Relaxed structures: BVO4

In BVO4, every V atom was replaced by Nb or Bi. Each began in the structure of BVO4, and the atoms and the lattice relaxed within its symmetry.

BVO4 (Cmmm), unstable to distortion according to a learned potential, relaxed in rev-vdW-DF2 (VASP):
{"group": "Cmmm", "cell": {"a": 5.961, "b": 6.595, "c": 2.548}, "sites": [["B", "2a", 0, 0, 0], ["O", "4h", 0.175, 0, 0.5], ["O", "4i", 0, 0.3031, 0], ["V", "2c", 0, 0.5, 0.5]]}

BNbO4 (Cmmm), held on the lattice of BVO4, relaxed in rev-vdW-DF2 (VASP):
{"group": "Cmmm", "cell": {"a": 5.961, "b": 6.599, "c": 2.548}, "sites": [["B", "2a", 0, 0, 0], ["Nb", "2c", 0, 0.5, 0.5], ["O", "4h", 0.1732, 0, 0.5], ["O", "4i", 0, 0.2781, 0]]}
